Relaxed structures: CH4N2S

In CH4N2S, every S atom was replaced by O, Se or Te. Each began in the structure of CH4N2S, and the atoms and the lattice relaxed within its symmetry.

CH4N2S (Pnma), relaxed in HSE06+D3 (VASP):
{"group": "Pnma", "cell": {"a": 7.443, "b": 8.487, "c": 5.475}, "sites": [["C", "4c", 0.0897, 0.25, 0.8354], ["H", "8d", 0.09, 0.0106, 0.7925], ["H", "8d", 0.1872, 0.1184, 0.5554], ["N", "8d", 0.1294, 0.1159, 0.7225], ["S", "4c", 0.007, 0.75, 0.8827]]}

CH4N2O (Pnma), relaxed in r2SCAN+D3(BJ) (our DFT code):
{"group": "Pnma", "cell": {"a": 7.428, "b": 7.243, "c": 4.712}, "sites": [["C", "4c", 0.097, 0.25, 0.8543], ["H", "8d", 0.079, 0.5276, 0.7922], ["H", "8d", 0.1567, 0.0962, 0.5054], ["N", "8d", 0.1354, 0.0912, 0.7169], ["O", "4c", 0.0368, 0.25, 0.1035]]}

CH4N2Se (Pnma), relaxed in HSE06+D3 (VASP):
{"group": "Pnma", "cell": {"a": 7.743, "b": 8.827, "c": 5.706}, "sites": [["C", "4c", 0.0916, 0.25, 0.8385], ["H", "8d", 0.0975, 0.0197, 0.8021], ["H", "8d", 0.2036, 0.1234, 0.5842], ["N", "8d", 0.1347, 0.1212, 0.7355], ["Se", "4c", 0.0255, 0.75, 0.8751]]}

CH4N2Se (Pnma), relaxed in rVV10 (our DFT code):
{"group": "Pnma", "cell": {"a": 7.601, "b": 8.838, "c": 5.622}, "sites": [["C", "4c", 0.0976, 0.25, 0.8351], ["H", "8d", 0.0986, 0.0176, 0.7946], ["H", "8d", 0.1997, 0.1224, 0.5645], ["N", "8d", 0.1384, 0.12, 0.727], ["Se", "4c", 0.014, 0.75, 0.8624]]}

CH4N2Se (Pnma), relaxed in r2SCAN+D3(BJ) (our DFT code):
{"group": "Pnma", "cell": {"a": 7.604, "b": 8.752, "c": 5.606}, "sites": [["C", "4c", 0.0999, 0.25, 0.8346], ["H", "8d", 0.1, 0.0178, 0.7945], ["H", "8d", 0.2, 0.1222, 0.5651], ["N", "8d", 0.1404, 0.1198, 0.727], ["Se", "4c", 0.0087, 0.75, 0.8662]]}

CH4N2Se (Pnma), held on the lattice of CH4N2S, relaxed in HSE06+D3 (VASP):
{"group": "Pnma", "cell": {"a": 7.511, "b": 8.538, "c": 5.475}, "sites": [["C", "4c", 0.1139, 0.25, 0.8447], ["H", "8d", 0.1081, 0.013, 0.7988], ["H", "8d", 0.2147, 0.1196, 0.5698], ["N", "8d", 0.1566, 0.1168, 0.7367], ["Se", "4c", 0.0001, 0.75, 0.8532]]}

CH4N2Se (Pnma), held on the lattice of CH4N2S, relaxed in rVV10 (our DFT code):
{"group": "Pnma", "cell": {"a": 7.412, "b": 8.491, "c": 5.363}, "sites": [["C", "4c", 0.1227, 0.25, 0.8475], ["H", "8d", 0.1104, 0.01, 0.7954], ["H", "8d", 0.2163, 0.1182, 0.5578], ["N", "8d", 0.166, 0.1145, 0.7357], ["Se", "4c", 0.0082, 0.25, 0.1625]]}

CH4N2Se (Pnma), held on the lattice of CH4N2S, relaxed in r2SCAN+D3(BJ) (our DFT code):
{"group": "Pnma", "cell": {"a": 7.383, "b": 8.436, "c": 5.368}, "sites": [["C", "4c", 0.1222, 0.25, 0.8458], ["H", "8d", 0.1107, 0.0106, 0.7954], ["H", "8d", 0.2157, 0.1185, 0.5592], ["N", "8d", 0.1651, 0.1148, 0.7348], ["Se", "4c", 0.0101, 0.25, 0.1566]]}
